Computed properties of RbMgRhCl6 (P312)

The starting structure is a calculated one from the Alexandria database (agm005073665).

Method
HSE06: hybrid DFT (our DFT code), gave the structure
r2SCAN: meta-GGA DFT (our DFT code), relaxed for itself
r2SCAN+D3(BJ)-ATM+SOC: meta-GGA DFT (our DFT code), at the HSE06 geometry

Computing times, on virtual CPUs of a shared AMD EPYC server
Method | k-points | One run
HSE06 (our DFT code) | 5×5×4 | 59 s on 4 CPUs
HSE06 (VASP) | 3×3×2 | not given
r2SCAN (our DFT code) | 5×5×4 | 53 s on 1 CPU
TM (VASP) | 5×5×4 | not given
r2SCAN+D3(BJ)-ATM+SOC (our DFT code) | 5×5×4 | 95 s on 2 CPUs
HISS (our DFT code) | 3×3×2 | 69 s on 1 CPU
One run is the wall time to compute the 9-atom cell from scratch, at fixed geometry with those k-points, plus any analysis of its bands, orbitals and charges, which differs between methods. Semilocal runs correct the energies, forces and stresses of HSE06 (VASP) and HISS (our DFT code) for a coarse k-mesh, and a single run's time leaves them out.

Properties
Property | Method and value
Band gap (eV) | HSE06 gives 3.65, r2SCAN gives 2.26, r2SCAN+D3(BJ)-ATM+SOC gives 2.25
Formation energy (eV/atom) | HSE06 gives −1.549, r2SCAN gives −1.625
Volume per atom (Å³) | HSE06 gives 28.58, r2SCAN gives 28.29

In HSE06 the gap is nearly direct. PBEsol+DMFT in the program w2dynamics has no result, as its self-consistent loop didn't settle.

Stability
At 0 K, PBEsol in our DFT code finds no imaginary vibration at the zone centre.

Structure
The crystal is trigonal (P312). Its primitive cell in POSCAR format:
RbMgRhCl6
1.0
6.3133 0 0
-3.1566 5.4675 0
0 0 7.4515
Mg Cl Rb Rh
1 6 1 1
Direct
0.3333 0.6667 0.5
0.3745 0.0192 0.3189
0.9808 0.3553 0.3189
0.6447 0.6255 0.3189
0.9808 0.6255 0.6811
0.6447 0.0192 0.6811
0.3745 0.3553 0.6811
0 0 0
0.6667 0.3333 0.5

Rb has 6 Cl at 3.31 Å; Mg has 6 Cl at 2.50 Å; Rh has 6 Cl at 2.35 Å.